LaMnAs (Amm2)

The starting structure is that of CaPtP (Pmc21), with Pt replaced by Mn, Ca replaced by La, and P replaced by As.

Method
VASP relaxed the atoms and the lattice in PBE, with PBE PAW potentials (Mn_pv, As, La), a 520 eV cutoff, Gaussian smearing of 0.1 eV and 4×3×3 k-points along the computed cell's own vectors. The spins are collinear and spin–orbit coupling is left out, so no moment has an orbital part. An atom's moment is the part within a sphere round it, so the atoms' moments needn't add up to the cell's. In a test, such moments on V to Ni lay typically 0.2 to 0.4 μB from measured ordered moments. In a test, a search of spin orders like the one below ended with antiparallel spins for three in four known antiferromagnets, and with parallel ones for seven in eight ferromagnets.

Computing times, on virtual CPUs of a shared server
Method | k-points | Work | Runs | Total CPU time
PBE (VASP) | 4×3×3 | 1 cell of 24 atoms, relaxed | 8 | 12 h
A total includes any relaxation, mostly from another method's geometry, and further runs for band edges, spin states, other properties or references, whose cells and meshes can differ.

The relaxed crystal lies within 0.1 Å of the higher symmetry P-6m2. In a test of crystals so near a higher symmetry, about one in twenty had stopped over 1 meV per atom short of its minimum. The PBE formation energy is against the pure elements, each relaxed by the same method, and has no fitted corrections. In a test on known compounds, such values lay typically 0.05 eV per atom from measured enthalpies, and over 0.18 in one case of ten. It doesn't show whether the crystal is stable against other compounds.

Results
Property | Method and value
Net spin moment of the 24-atom cell | PBE gives 0.00 μB
Formation energy | PBE gives −0.662 eV/atom
Volume | PBE gives 22.70 Å³ per atom

In PBE the state given has antiparallel spins that cancel, and no gap or one of under 0.1 eV. Its spins started with sizes of 4 μB on Mn. The cell was doubled to hold this order. The crystal was first relaxed from a start with parallel spins, and two other patterns of signs were then tried at that geometry. The lower lay 31 meV per atom of Mn below the first state, so it was relaxed in its turn and is the one given. The first had parallel spins, with a net moment of 25.69 μB for this cell. An order that wasn't tried may lie lower. The relaxation kept the symmetry of the atoms and their starting spins. Any distortions of under 0.02 Å were then averaged out. The crystal started in the space group Pmc21 and ended in Amm2. That change may belong to this one state at 0 K, and need not be seen in a sample.

Structure
The crystal is orthorhombic (Amm2). Its 24-atom cell in fractional coordinates:
a, b, c = 7.522, 8.422, 8.598 Å; α, β, γ = 90°, 90°, 90°
Mn 0.0528 0.25 0.625
Mn 0.5528 0.25 0.875
Mn 0.0528 0.25 0.125
Mn 0.5528 0.25 0.375
Mn 0.0528 0.75 0.625
Mn 0.5528 0.75 0.875
Mn 0.0528 0.75 0.125
Mn 0.5528 0.75 0.375
As 0.2239 0.25 0.875
As 0.7239 0.25 0.625
As 0.7239 0.25 0.125
As 0.2239 0.25 0.375
As 0.2239 0.75 0.875
As 0.7239 0.75 0.625
As 0.7239 0.75 0.125
As 0.2239 0.75 0.375
La 0.8862 0 0.875
La 0.8862 0 0.375
La 0.3862 0 0.625
La 0.3862 0 0.125
La 0.8862 0.5 0.875
La 0.8862 0.5 0.375
La 0.3862 0.5 0.625
La 0.3862 0.5 0.125

Spin moments in μB, in the same order of atoms:
PBE: 3.33 −3.33 3.33 −3.33 −3.33 3.33 −3.33 3.33 0.00 0.00 0.00 0.00 0.00 0.00 0.00 0.00 0.00 0.00 0.00 0.00 0.00 0.00 0.00 0.00